Crystal record: TaZr2SnSe3S5 (P3m1)

This crystal was derived from TaMo2SnS8 (P-6m2; itself made from MoS2 by substitution) by replacing 37.5% of the S by Se in an ordered pattern, then replacing Mo by Zr.

Method
The DFT code relaxed the cell in PBE+D3(BJ), with the DFT code's soft PAW datasets, plane waves to 420 eV, Gaussian smearing of 0.1 eV. That geometry also served for r2SCAN.

Computing times, on virtual CPUs of a shared Intel Xeon (Granite Rapids) server
Method | k-points | One run
PBE+D3(BJ) | 11×11×1 | 2 min on 1 CPU
r2SCAN | 11×11×1 | 90 s on 1 CPU
One run is the wall time to compute the 12-atom cell from scratch, at fixed geometry with those k-points, plus any analysis of its bands, orbitals and charges, which differs between methods.

A machine-learned potential finds that this structure, once disturbed, distorts and gains at least 51 meV per atom. The density of states is a broadened average over interpolated bands, and can be 20% or more from the value at the Fermi level itself. The formation energy's elemental references include the S8 molecule.

Structure
The crystal is trigonal (P3m1). Its primitive cell in POSCAR format:
TaZr2SnSe3S5
1.0
3.5362 0 0
-1.7681 3.0624 0
0 0 24.1524
Se S Zr Sn Ta
3 5 2 1 1
Direct
0.3333 0.6667 0.929
0.3333 0.6667 0.5637
0 0 0.1843
0 0 0.813
0.3333 0.6667 0.07
0 0 0.683
0.3333 0.6667 0.4343
0 0 0.3199
0.3333 0.6667 0.7476
0.3333 0.6667 0.2575
0 0 0.0037
0 0 0.4941

Properties
Property | PBE+D3(BJ) | r2SCAN
Formation energy (eV/atom) | −0.980 | n/a
Volume per atom (Å³) | 21.80 | n/a
Density of states within 0.4 eV of E_F (states/eV per atom) | 0.44 | 0.37

It has no band gap in PBE+D3(BJ).